Relaxed structures: Ti5Si3

In Ti5Si3, one Si atom in 12 was replaced by C, In or Sn. All runs used one cell of 32 atoms, in which the atoms and the lattice relaxed.

C substituting for Si in Ti5Si3 (P63/mcm), 1 in 12, relaxed in r2SCAN:
{"group": "Amm2", "cell": {"a": 10.179, "b": 12.726, "c": 7.406}, "sites": [["C", "2b", 0.5, 0, 0.6362], ["Si", "2a", 0, 0, 0.6057], ["Si", "4c", 0.2402, 0, 0.3864], ["Si", "4d", 0, 0.196, 0.1964], ["Si", "4e", 0.5, 0.1961, 0.1942], ["Si", "8f", 0.2548, 0.1976, 0.8041], ["Ti", "2a", 0, 0, 0.2498], ["Ti", "2b", 0.5, 0, 0.269], ["Ti", "4c", 0.2598, 0, 0.7417], ["Ti", "4d", 0, 0.1241, 0.8746], ["Ti", "4e", 0.5, 0.1185, 0.8644], ["Ti", "8f", 0.1267, 0.1682, 0.5009], ["Ti", "8f", 0.2509, 0.1242, 0.122], ["Ti", "8f", 0.3788, 0.1567, 0.504]]}

C substituting for Si in Ti5Si3 (P63/mcm), 1 in 12, relaxed in PBEsol:
{"group": "Amm2", "cell": {"a": 10.096, "b": 12.644, "c": 7.366}, "sites": [["C", "2b", 0.5, 0, 0.6329], ["Si", "2a", 0, 0, 0.6056], ["Si", "4c", 0.24, 0, 0.3866], ["Si", "4d", 0, 0.1964, 0.1971], ["Si", "4e", 0.5, 0.1961, 0.194], ["Si", "8f", 0.2547, 0.1981, 0.8039], ["Ti", "2a", 0, 0, 0.2489], ["Ti", "2b", 0.5, 0, 0.2716], ["Ti", "4c", 0.2616, 0, 0.7414], ["Ti", "4d", 0, 0.1236, 0.8756], ["Ti", "4e", 0.5, 0.1176, 0.8646], ["Ti", "8f", 0.1267, 0.1683, 0.5011], ["Ti", "8f", 0.251, 0.1235, 0.1212], ["Ti", "8f", 0.3791, 0.1563, 0.5044]]}

C substituting for Si in Ti5Si3 (P63/mcm), 1 in 12, relaxed in r2SCAN+rVV10:
{"group": "Amm2", "cell": {"a": 10.148, "b": 12.705, "c": 7.394}, "sites": [["C", "2b", 0.5, 0, 0.6362], ["Si", "2a", 0, 0, 0.6054], ["Si", "4c", 0.24, 0, 0.3866], ["Si", "4d", 0, 0.1961, 0.1966], ["Si", "4e", 0.5, 0.1963, 0.1942], ["Si", "8f", 0.2549, 0.1978, 0.804], ["Ti", "2a", 0, 0, 0.2491], ["Ti", "2b", 0.5, 0, 0.2675], ["Ti", "4c", 0.2598, 0, 0.7423], ["Ti", "4d", 0, 0.1238, 0.875], ["Ti", "4e", 0.5, 0.1184, 0.865], ["Ti", "8f", 0.1268, 0.1683, 0.5009], ["Ti", "8f", 0.2509, 0.1239, 0.1216], ["Ti", "8f", 0.3789, 0.1565, 0.504]]}

C substituting for Si in Ti5Si3 (P63/mcm), 1 in 12, relaxed in HISS:
{"group": "Amm2", "cell": {"a": 10.111, "b": 12.638, "c": 7.33}, "sites": [["C", "2a", 0, 0, 0.6369], ["Si", "2b", 0.5, 0, 0.6044], ["Si", "4c", 0.262, 0, 0.3875], ["Si", "4d", 0, 0.1969, 0.1941], ["Si", "4e", 0.5, 0.1958, 0.1965], ["Si", "8f", 0.2441, 0.1977, 0.8044], ["Ti", "2a", 0, 0, 0.2569], ["Ti", "2b", 0.5, 0, 0.2472], ["Ti", "4c", 0.242, 0, 0.7465], ["Ti", "4d", 0, 0.1183, 0.8643], ["Ti", "4e", 0.5, 0.1237, 0.8748], ["Ti", "8f", 0.1215, 0.155, 0.5038], ["Ti", "8f", 0.2497, 0.1239, 0.1221], ["Ti", "8f", 0.3734, 0.1687, 0.5015]]}

C substituting for Si in Ti5Si3 (P63/mcm), 1 in 12, relaxed in HSE06:
{"group": "Amm2", "cell": {"a": 10.15, "b": 12.681, "c": 7.365}, "sites": [["C", "2a", 0, 0, 0.6339], ["Si", "2b", 0.5, 0, 0.6054], ["Si", "4c", 0.2604, 0, 0.387], ["Si", "4d", 0, 0.1963, 0.1939], ["Si", "4e", 0.5, 0.1959, 0.1964], ["Si", "8f", 0.245, 0.1975, 0.8044], ["Ti", "2a", 0, 0, 0.2661], ["Ti", "2b", 0.5, 0, 0.2489], ["Ti", "4c", 0.2408, 0, 0.7434], ["Ti", "4d", 0, 0.1184, 0.8637], ["Ti", "4e", 0.5, 0.124, 0.8745], ["Ti", "8f", 0.1213, 0.1563, 0.504], ["Ti", "8f", 0.2493, 0.1242, 0.1223], ["Ti", "8f", 0.3734, 0.1683, 0.5012]]}

In substituting for Si in Ti5Si3 (P63/mcm), 1 in 12, relaxed in r2SCAN:
{"group": "Amm2", "cell": {"a": 10.3, "b": 12.997, "c": 7.481}, "sites": [["In", "2b", 0.5, 0, 0.6079], ["Si", "2a", 0, 0, 0.6075], ["Si", "4c", 0.2524, 0, 0.3922], ["Si", "4d", 0, 0.1959, 0.195], ["Si", "4e", 0.5, 0.196, 0.1993], ["Si", "8f", 0.2476, 0.1946, 0.8033], ["Ti", "2a", 0, 0, 0.249], ["Ti", "2b", 0.5, 0, 0.2349], ["Ti", "4c", 0.2402, 0, 0.7539], ["Ti", "4d", 0, 0.126, 0.8737], ["Ti", "4e", 0.5, 0.1308, 0.8841], ["Ti", "8f", 0.1238, 0.1664, 0.4989], ["Ti", "8f", 0.2485, 0.1262, 0.1263], ["Ti", "8f", 0.3715, 0.1726, 0.4975]]}

In substituting for Si in Ti5Si3 (P63/mcm), 1 in 12, relaxed in PBEsol:
{"group": "Amm2", "cell": {"a": 10.213, "b": 12.923, "c": 7.437}, "sites": [["In", "2b", 0.5, 0, 0.6074], ["Si", "2a", 0, 0, 0.6068], ["Si", "4c", 0.2521, 0, 0.3927], ["Si", "4d", 0, 0.1961, 0.1952], ["Si", "4e", 0.5, 0.1963, 0.1996], ["Si", "8f", 0.2476, 0.1949, 0.803], ["Ti", "2a", 0, 0, 0.2478], ["Ti", "2b", 0.5, 0, 0.2337], ["Ti", "4c", 0.2405, 0, 0.755], ["Ti", "4d", 0, 0.1255, 0.874], ["Ti", "4e", 0.5, 0.1304, 0.8844], ["Ti", "8f", 0.1238, 0.1663, 0.4989], ["Ti", "8f", 0.2487, 0.1257, 0.1259], ["Ti", "8f", 0.3715, 0.1725, 0.4977]]}

In substituting for Si in Ti5Si3 (P63/mcm), 1 in 12, relaxed in r2SCAN+rVV10:
{"group": "Amm2", "cell": {"a": 10.269, "b": 12.972, "c": 7.469}, "sites": [["In", "2b", 0.5, 0, 0.6078], ["Si", "2a", 0, 0, 0.6074], ["Si", "4c", 0.2524, 0, 0.3924], ["Si", "4d", 0, 0.196, 0.1951], ["Si", "4e", 0.5, 0.1961, 0.1993], ["Si", "8f", 0.2476, 0.1947, 0.8032], ["Ti", "2a", 0, 0, 0.2484], ["Ti", "2b", 0.5, 0, 0.2347], ["Ti", "4c", 0.2404, 0, 0.7546], ["Ti", "4d", 0, 0.1257, 0.874], ["Ti", "4e", 0.5, 0.1304, 0.8843], ["Ti", "8f", 0.1237, 0.1663, 0.4989], ["Ti", "8f", 0.2486, 0.1258, 0.1259], ["Ti", "8f", 0.3715, 0.1725, 0.4976]]}

In substituting for Si in Ti5Si3 (P63/mcm), 1 in 12, relaxed in HISS:
{"group": "Amm2", "cell": {"a": 10.222, "b": 12.873, "c": 7.431}, "sites": [["In", "2b", 0.5, 0, 0.6086], ["Si", "2a", 0, 0, 0.608], ["Si", "4c", 0.2532, 0, 0.3917], ["Si", "4d", 0, 0.1963, 0.1953], ["Si", "4e", 0.5, 0.1962, 0.1997], ["Si", "8f", 0.2475, 0.1947, 0.8029], ["Ti", "2a", 0, 0, 0.248], ["Ti", "2b", 0.5, 0, 0.235], ["Ti", "4c", 0.2401, 0, 0.7544], ["Ti", "4d", 0, 0.1253, 0.875], ["Ti", "4e", 0.5, 0.1292, 0.8868], ["Ti", "8f", 0.124, 0.1662, 0.4986], ["Ti", "8f", 0.2482, 0.125, 0.1247], ["Ti", "8f", 0.3719, 0.1729, 0.4974]]}

In substituting for Si in Ti5Si3 (P63/mcm), 1 in 12, relaxed in HSE06:
{"group": "Amm2", "cell": {"a": 10.266, "b": 12.931, "c": 7.455}, "sites": [["In", "2b", 0.5, 0, 0.6085], ["Si", "2a", 0, 0, 0.6078], ["Si", "4c", 0.2528, 0, 0.3919], ["Si", "4d", 0, 0.196, 0.1952], ["Si", "4e", 0.5, 0.1961, 0.1995], ["Si", "8f", 0.2476, 0.1946, 0.803], ["Ti", "2a", 0, 0, 0.2489], ["Ti", "2b", 0.5, 0, 0.2356], ["Ti", "4c", 0.24, 0, 0.7537], ["Ti", "4d", 0, 0.1258, 0.8742], ["Ti", "4e", 0.5, 0.1304, 0.8852], ["Ti", "8f", 0.1238, 0.1664, 0.4988], ["Ti", "8f", 0.2483, 0.1258, 0.1257], ["Ti", "8f", 0.3715, 0.1729, 0.4974]]}

Sn substituting for Si in Ti5Si3 (P63/mcm), 1 in 12, relaxed in r2SCAN:
{"group": "Amm2", "cell": {"a": 10.292, "b": 13.011, "c": 7.476}, "sites": [["Si", "2a", 0, 0, 0.6069], ["Si", "4c", 0.2501, 0, 0.3916], ["Si", "4d", 0, 0.1958, 0.1949], ["Si", "4e", 0.5, 0.1961, 0.1991], ["Si", "8f", 0.2478, 0.1948, 0.8035], ["Sn", "2b", 0.5, 0, 0.6091], ["Ti", "2a", 0, 0, 0.2487], ["Ti", "2b", 0.5, 0, 0.2359], ["Ti", "4c", 0.2405, 0, 0.7535], ["Ti", "4d", 0, 0.1261, 0.8734], ["Ti", "4e", 0.5, 0.1316, 0.8836], ["Ti", "8f", 0.124, 0.1665, 0.499], ["Ti", "8f", 0.2493, 0.1265, 0.1266], ["Ti", "8f", 0.3718, 0.172, 0.4977]]}

Sn substituting for Si in Ti5Si3 (P63/mcm), 1 in 12, relaxed in PBEsol:
{"group": "Amm2", "cell": {"a": 10.205, "b": 12.936, "c": 7.433}, "sites": [["Si", "2a", 0, 0, 0.6062], ["Si", "4c", 0.2499, 0, 0.3921], ["Si", "4d", 0, 0.1961, 0.1951], ["Si", "4e", 0.5, 0.1964, 0.1994], ["Si", "8f", 0.2478, 0.1951, 0.8032], ["Sn", "2b", 0.5, 0, 0.6085], ["Ti", "2a", 0, 0, 0.2474], ["Ti", "2b", 0.5, 0, 0.2349], ["Ti", "4c", 0.2407, 0, 0.7546], ["Ti", "4d", 0, 0.1255, 0.8737], ["Ti", "4e", 0.5, 0.131, 0.884], ["Ti", "8f", 0.124, 0.1664, 0.499], ["Ti", "8f", 0.2494, 0.1261, 0.1261], ["Ti", "8f", 0.3718, 0.172, 0.4978]]}

Sn substituting for Si in Ti5Si3 (P63/mcm), 1 in 12, relaxed in r2SCAN+rVV10:
{"group": "Amm2", "cell": {"a": 10.26, "b": 12.988, "c": 7.464}, "sites": [["Si", "2a", 0, 0, 0.6067], ["Si", "4c", 0.2501, 0, 0.3919], ["Si", "4d", 0, 0.196, 0.195], ["Si", "4e", 0.5, 0.1962, 0.1992], ["Si", "8f", 0.2478, 0.1949, 0.8033], ["Sn", "2b", 0.5, 0, 0.6088], ["Ti", "2a", 0, 0, 0.2479], ["Ti", "2b", 0.5, 0, 0.2356], ["Ti", "4c", 0.2406, 0, 0.7542], ["Ti", "4d", 0, 0.1258, 0.8737], ["Ti", "4e", 0.5, 0.1312, 0.8838], ["Ti", "8f", 0.1239, 0.1665, 0.4991], ["Ti", "8f", 0.2493, 0.1262, 0.1263], ["Ti", "8f", 0.3718, 0.172, 0.4978]]}

Sn substituting for Si in Ti5Si3 (P63/mcm), 1 in 12, relaxed in HISS:
{"group": "Amm2", "cell": {"a": 10.211, "b": 12.895, "c": 7.422}, "sites": [["Si", "2a", 0, 0, 0.6072], ["Si", "4c", 0.2506, 0, 0.3917], ["Si", "4d", 0, 0.1962, 0.1952], ["Si", "4e", 0.5, 0.1963, 0.1993], ["Si", "8f", 0.248, 0.1951, 0.8031], ["Sn", "2b", 0.5, 0, 0.6087], ["Ti", "2a", 0, 0, 0.2476], ["Ti", "2b", 0.5, 0, 0.2353], ["Ti", "4c", 0.2407, 0, 0.7543], ["Ti", "4d", 0, 0.1254, 0.8745], ["Ti", "4e", 0.5, 0.1303, 0.8848], ["Ti", "8f", 0.1242, 0.1664, 0.4989], ["Ti", "8f", 0.2492, 0.1255, 0.1255], ["Ti", "8f", 0.3723, 0.1721, 0.4978]]}

Sn substituting for Si in Ti5Si3 (P63/mcm), 1 in 12, relaxed in HSE06:
{"group": "Amm2", "cell": {"a": 10.255, "b": 12.948, "c": 7.45}, "sites": [["Si", "2a", 0, 0, 0.6071], ["Si", "4c", 0.2503, 0, 0.3915], ["Si", "4d", 0, 0.196, 0.1951], ["Si", "4e", 0.5, 0.1962, 0.1992], ["Si", "8f", 0.248, 0.1949, 0.8033], ["Sn", "2b", 0.5, 0, 0.6091], ["Ti", "2a", 0, 0, 0.2486], ["Ti", "2b", 0.5, 0, 0.236], ["Ti", "4c", 0.2406, 0, 0.7534], ["Ti", "4d", 0, 0.1259, 0.8739], ["Ti", "4e", 0.5, 0.1311, 0.8842], ["Ti", "8f", 0.1241, 0.1665, 0.499], ["Ti", "8f", 0.2493, 0.1261, 0.1261], ["Ti", "8f", 0.3721, 0.1721, 0.4977]]}
